Relaxed structures: Si

Films of Si with (110) faces were cut to different thicknesses. Hydrogen caps every broken bond. The in-plane lattice was held at the bulk's, and all atoms relaxed.

The (110) surface of Si (Fd-3m), 3.8 Å film, hydrogen-capped, relaxed in PBEsol (VASP):
8
Lattice="3.8436 0 0 0 5.4357 0 0 0 17.3222" pbc="T T F"
H 0 2.232 6.494
H 1.922 4.562 6.494
Si 1.922 0.01 7.715
Si 0 1.349 7.715
Si 0 2.728 9.608
Si 1.922 4.066 9.608
H 0 1.845 10.828
H 1.922 4.95 10.828

The (110) surface of Si (Fd-3m), 5.8 Å film, hydrogen-capped, relaxed in PBEsol (VASP):
10
Lattice="3.8436 0 0 0 5.4357 0 0 0 19.2438" pbc="T T F"
H 0 2.231 6.493
H 1.922 4.564 6.493
Si 1.922 0.009 7.717
Si 0 1.35 7.717
Si 0 2.719 9.622
Si 1.922 4.076 9.622
Si 1.922 0.009 11.527
Si 0 1.35 11.527
H 0 2.231 12.751
H 1.922 4.564 12.751

The (110) surface of Si (Fd-3m), 7.7 Å film, hydrogen-capped, relaxed in PBEsol (VASP):
12
Lattice="3.8436 0 0 0 5.4357 0 0 0 21.1655" pbc="T T F"
H 0 2.229 6.493
H 1.922 4.566 6.493
Si 1.922 0.009 7.718
Si 0 1.349 7.718
Si 0 2.718 9.625
Si 1.922 4.076 9.625
Si 1.922 0.001 11.541
Si 0 1.358 11.541
Si 0 2.727 13.448
Si 1.922 4.067 13.448
H 0 1.848 14.673
H 1.922 4.947 14.673

The (110) surface of Si (Fd-3m), 9.6 Å film, hydrogen-capped, relaxed in PBEsol (VASP):
14
Lattice="3.8436 0 0 0 5.4357 0 0 0 23.0872" pbc="T T F"
H 0 2.229 6.493
H 1.922 4.566 6.493
Si 1.922 0.009 7.718
Si 0 1.349 7.718
Si 0 2.718 9.626
Si 1.922 4.076 9.626
Si 1.922 0 11.544
Si 0 1.359 11.544
Si 0 2.718 13.462
Si 1.922 4.076 13.462
Si 1.922 0.009 15.369
Si 0 1.349 15.369
H 0 2.229 16.594
H 1.922 4.566 16.594
